Relaxed structures: InGaS3

The amount of Ti in InGaS3 was varied, by putting it in place of one Ga atom in cells of 30 and 20 atoms. In each cell the atoms and the lattice relaxed.

Ti substituting for Ga in InGaS3 (Cm), 16.7% Ti, spin-polarized, relaxed in PBE (GPAW):
30
Lattice="-6.5004 -5.8188 0.0767 6.5004 -5.8188 -0.0767 -4.6911 0 10.1848" pbc="T T T"
S -2.26 -9.698 0.437
S -2.263 -5.813 0.441
S -2.263 -1.945 0.441
In 1.729 -7.742 0.733
In 1.732 -3.879 0.718
In -4.771 -5.836 0.81
S 1.115 -9.698 2.201
S 1.14 -5.802 2.233
S 1.14 -1.956 2.233
S 4.692 -5.837 3.679
S -1.808 -7.74 3.755
S -1.924 -3.879 3.857
Ga -4.001 -7.788 4.238
Ga 2.499 -5.79 4.162
Ti -4.113 -3.879 4.293
S 1.836 -7.699 5.405
S -4.589 -9.698 5.524
S -4.664 -5.878 5.482
In -0.653 -7.742 5.882
In -0.585 -3.879 5.904
In -7.153 -5.835 5.959
S -1.229 -5.813 7.394
S -7.721 -3.879 7.443
S -7.73 -7.765 7.471
S 2.338 -5.831 8.742
S -4.162 -7.746 8.818
S -4.168 -3.879 8.806
Ga 0.164 -5.824 9.285
Ga -6.341 -3.879 9.349
Ga -6.336 -7.753 9.362

Ti substituting for Ga in InGaS3 (Cm), 25% Ti, spin-polarized, relaxed in PBE (GPAW):
20
Lattice="-2.3392 3.8931 5.1014 2.3392 3.8931 -5.1014 -10.6702 -3.8931 -4.9677" pbc="T T T"
S -3.711 1.947 -6.273
Ti -5.908 1.947 -5.852
S -6.465 -0.034 -4.654
S -6.465 3.928 -4.654
In -8.966 0.001 -4.234
In -2.404 1.947 -4.204
In -8.966 3.892 -4.234
S -9.548 -1.947 -2.742
S -3.034 -0.012 -2.742
S -9.503 1.947 -2.73
S -3.034 3.905 -2.742
S 0.511 3.892 -1.371
S -5.945 1.947 -1.274
Ga -1.664 -0.004 -0.831
Ga -8.144 1.947 -0.794
Ga -1.664 3.897 -0.831
S -2.274 1.947 0.427
S -2.245 5.84 0.45
In -4.776 1.947 0.847
S -1.828 3.894 3.731
